Relaxed structures: Ta8W

One point defect at a time was put into Ta8W: W-on-Ta antisite (14-fold site); H interstitial; O interstitial. The perfect cell has 27 atoms. Its lattice was held, and the atoms relaxed.

A neutral W-on-Ta antisite (14-fold site) in Ta8W (I4/mmm), 27-atom cell, relaxed in r2SCAN:
{"group": "Fmm2", "cell": {"a": 9.833, "b": 13.973, "c": 13.973}, "sites": [["Ta", "4a", 0, 0, 0.9956], ["Ta", "8c", 0, 0.164, 0.8342], ["Ta", "8c", 0, 0.1678, 0.1662], ["Ta", "8c", 0, 0.1679, 0.4998], ["Ta", "8d", 0.1647, 0, 0.4987], ["Ta", "8d", 0.1651, 0, 0.1705], ["Ta", "16e", 0.1642, 0.1647, 0.666], ["Ta", "16e", 0.1672, 0.1625, 0.3331], ["Ta", "16e", 0.1673, 0.1668, 0.0007], ["W", "4a", 0, 0, 0.3339], ["W", "4a", 0, 0, 0.6694], ["W", "8d", 0.165, 0, 0.8316]]}

A neutral W-on-Ta antisite (14-fold site) in Ta8W (I4/mmm), 27-atom cell, relaxed in PBEsol:
{"group": "Fmm2", "cell": {"a": 9.779, "b": 13.868, "c": 13.868}, "sites": [["Ta", "4a", 0, 0, 0.9961], ["Ta", "8c", 0, 0.1639, 0.8338], ["Ta", "8c", 0, 0.1674, 0.4999], ["Ta", "8c", 0, 0.1675, 0.1663], ["Ta", "8d", 0.1649, 0, 0.4988], ["Ta", "8d", 0.1657, 0, 0.1701], ["Ta", "16e", 0.1645, 0.1649, 0.6662], ["Ta", "16e", 0.167, 0.1629, 0.3332], ["Ta", "16e", 0.1671, 0.1668, 0.0005], ["W", "4a", 0, 0, 0.3338], ["W", "4a", 0, 0, 0.6693], ["W", "8d", 0.1651, 0, 0.8317]]}

A neutral H interstitial in Ta8W (I4/mmm), 27-atom cell, relaxed in r2SCAN:
28
Lattice="-4.9403 -4.9403 4.9163 4.9403 -4.9403 4.9163 4.9403 4.9403 4.9163" pbc="T T T"
Ta -1.607 -1.618 1.64
Ta 1.614 -1.612 1.634
Ta 1.616 1.611 1.637
H 3.26 -2.448 4.916
Ta 1.561 -1.57 4.916
Ta -0.005 -6.576 6.55
Ta -0.003 -3.304 6.55
Ta 3.332 -3.363 6.603
Ta 3.304 0.026 6.567
Ta 6.582 -0.001 6.551
Ta -1.636 -4.915 8.182
Ta 1.642 -4.941 8.198
W 4.936 -4.941 8.197
Ta -1.607 -1.618 8.193
Ta 1.614 -1.612 8.198
Ta 4.935 -1.636 8.199
Ta 1.616 1.611 8.196
Ta 4.937 1.636 8.199
Ta 0.048 -6.554 9.833
Ta 3.323 -6.553 9.833
Ta 0.002 -3.302 9.833
Ta 3.329 -3.327 9.833
Ta 6.551 -3.322 9.833
W 0.012 -0.017 9.833
Ta 3.306 -0.002 9.833
Ta 6.566 -0.028 9.833
W 4.936 -4.941 11.468
Ta 3.332 -3.363 13.062

A neutral H interstitial in Ta8W (I4/mmm), 27-atom cell, relaxed in PBEsol:
28
Lattice="-4.9033 -4.9033 4.8897 4.9033 -4.9033 4.8897 4.9033 4.9033 4.8897" pbc="T T T"
Ta -1.6 -1.608 1.631
Ta 1.604 -1.603 1.625
Ta 1.609 1.604 1.629
Ta -1.627 -4.904 4.89
H 3.237 -2.432 4.89
Ta 1.547 -1.562 4.89
Ta -0.003 -6.53 6.513
Ta -0.005 -3.277 6.516
Ta 3.276 0.021 6.529
Ta 3.305 -3.334 6.571
Ta -1.627 -4.882 8.14
Ta -1.6 -1.608 8.148
Ta 1.633 -4.904 8.153
W 4.899 -4.905 8.152
Ta 1.604 -1.603 8.154
Ta 4.9 -1.627 8.156
Ta 1.609 1.604 8.15
Ta 4.898 1.627 8.153
Ta 0.052 -6.507 9.779
Ta 3.295 -6.506 9.779
Ta 0.002 -3.273 9.78
Ta 3.301 -3.301 9.779
Ta 6.506 -3.295 9.78
W 0.01 -0.016 9.779
Ta 6.523 -0.023 9.779
Ta 1.633 -4.904 11.406
W 4.899 -4.905 11.407
Ta 3.305 -3.334 12.988

A neutral O interstitial in Ta8W (I4/mmm), 27-atom cell, relaxed in r2SCAN:
{"group": "Imm2", "cell": {"a": 9.833, "b": 9.881, "c": 9.881}, "sites": [["O", "2a", 0, 0, 0.9937], ["Ta", "2b", 0, 0.5, 0.0012], ["Ta", "2b", 0, 0.5, 0.3333], ["Ta", "4c", 0.162, 0, 0.838], ["Ta", "4c", 0.1648, 0, 0.5008], ["Ta", "4d", 0, 0.1641, 0.3306], ["Ta", "4d", 0, 0.1663, 0.6656], ["Ta", "4d", 0, 0.2015, 0.0018], ["Ta", "8e", 0.1654, 0.3359, 0.503], ["Ta", "8e", 0.1704, 0.3418, 0.8261], ["Ta", "8e", 0.1708, 0.3387, 0.1712], ["W", "2b", 0, 0.5, 0.6648], ["W", "4c", 0.1655, 0, 0.1662]]}

A neutral O interstitial in Ta8W (I4/mmm), 27-atom cell, relaxed in PBEsol:
{"group": "Imm2", "cell": {"a": 9.779, "b": 9.807, "c": 9.807}, "sites": [["O", "2a", 0, 0, 0.9943], ["Ta", "2b", 0, 0.5, 0.0008], ["Ta", "2b", 0, 0.5, 0.3339], ["Ta", "4c", 0.1624, 0, 0.8378], ["Ta", "4c", 0.165, 0, 0.5006], ["Ta", "4d", 0, 0.1645, 0.3311], ["Ta", "4d", 0, 0.1668, 0.6654], ["Ta", "4d", 0, 0.202, 0.0017], ["Ta", "8e", 0.1653, 0.3355, 0.5026], ["Ta", "8e", 0.1705, 0.3414, 0.8262], ["Ta", "8e", 0.1709, 0.3384, 0.1713], ["W", "2b", 0, 0.5, 0.6649], ["W", "4c", 0.1655, 0, 0.1662]]}
